Relaxed structures: SiGe

Biaxial strain was applied to SiGe in the (0001) plane. Positive strain is tensile. The atoms and the rest of the lattice relaxed, so that the only stress is the imposed one.

SiGe (P63mc), +1.2% biaxial strain in the (0001) plane, relaxed in PBE (VASP):
{"group": "P6_3mc", "cell": {"a": 4.002, "c": 6.509}, "sites": [["Ge", "2b", "1/3", "2/3", 0.562], ["Si", "2b", "1/3", "2/3", 0.938]]}

SiGe (P63mc), +2.4% biaxial strain in the (0001) plane, relaxed in PBE (VASP):
{"group": "P6_3mc", "cell": {"a": 4.049, "c": 6.488}, "sites": [["Ge", "2b", "1/3", "2/3", 0.5611], ["Si", "2b", "1/3", "2/3", 0.9389]]}

SiGe (P63mc), +3.6% biaxial strain in the (0001) plane, relaxed in PBEsol (Quantum ESPRESSO):
{"group": "P6_3mc", "cell": {"a": 4.038, "c": 6.371}, "sites": [["Ge", "2b", "1/3", "2/3", 0.56], ["Si", "2b", "1/3", "2/3", 0.94]]}

SiGe (P63mc), +3.6% biaxial strain in the (0001) plane, relaxed in PBE (VASP):
{"group": "P6_3mc", "cell": {"a": 4.097, "c": 6.465}, "sites": [["Ge", "2b", "1/3", "2/3", 0.5601], ["Si", "2b", "1/3", "2/3", 0.9399]]}

SiGe (P63mc), +3.6% biaxial strain in the (0001) plane, relaxed in rSCAN (GPAW):
{"group": "P6_3mc", "cell": {"a": 4.051, "c": 6.413}, "sites": [["Ge", "2b", "1/3", "2/3", 0.5606], ["Si", "2b", "1/3", "2/3", 0.9394]]}

SiGe (P63mc), +3.6% biaxial strain in the (0001) plane, other dimensions held, relaxed in PBEsol (Quantum ESPRESSO):
{"group": "P6_3mc", "cell": {"a": 4.038, "c": 6.44}, "sites": [["Ge", "2b", "1/3", "2/3", 0.5608], ["Si", "2b", "1/3", "2/3", 0.9392]]}

SiGe (P63mc), +3.6% biaxial strain in the (0001) plane, other dimensions held, relaxed in PBE (VASP):
{"group": "P6_3mc", "cell": {"a": 4.097, "c": 6.529}, "sites": [["Ge", "2b", "1/3", "2/3", 0.5609], ["Si", "2b", "1/3", "2/3", 0.9391]]}
